Crystal record: InTiPt6 (P4/mmm)

InTiPt6 was built from MgTiPt6 (P4/mmm) by replacing Mg by Ca, then replacing Ca by In.

Structure relaxed by r2SCAN in the program VASP. Relaxed separately: the machine-learned potential PET-MAD-S 1.6.

Computing times, on virtual CPUs of a shared Intel Xeon server
Method | k-points | One run
r2SCAN (VASP) | 10×10×5 | not given
r2SCAN (GPAW) | 10×10×5 | 4.2 min on 8 CPUs
TM (VASP) | 10×10×5 | not given
PET-MAD-S 1.6 | n/a | under 1 s on 1 CPU
One run is the wall time to compute the 8-atom cell from scratch, at fixed geometry with those k-points, plus any analysis of its bands, orbitals and charges, which differs between methods.

The density of states is a broadened average over interpolated bands, and can be 20% or more from the value at the Fermi level itself.

data_InTiPt6
_symmetry_space_group_name_H-M 'P4/mmm'
_symmetry_Int_Tables_number 123
_cell_length_a 3.97
_cell_length_b 3.97
_cell_length_c 7.945
_cell_angle_alpha 90
_cell_angle_beta 90
_cell_angle_gamma 90
loop_
_atom_site_label
_atom_site_fract_x
_atom_site_fract_y
_atom_site_fract_z
In1 0 0 0
Ti1 0 0 0.5
Pt1 0.5 0.5 0
Pt2 0.5 0.5 0.5
Pt3 0 0.5 0.2623

Formation energy (eV/atom): r2SCAN gives −0.726, PET-MAD-S 1.6 gives −0.724
Volume per atom (Å³): r2SCAN gives 15.65, PET-MAD-S 1.6 gives 15.67
Bulk modulus (GPa): PET-MAD-S 1.6 gives 180
Density of states at E_F (states/eV per atom): r2SCAN gives 0.52

It has no band gap in r2SCAN, and the states at the Fermi level are mainly Pt d.

At 0 K, PET-MAD-S 1.6 finds no imaginary vibration in a supercell of 32 atoms.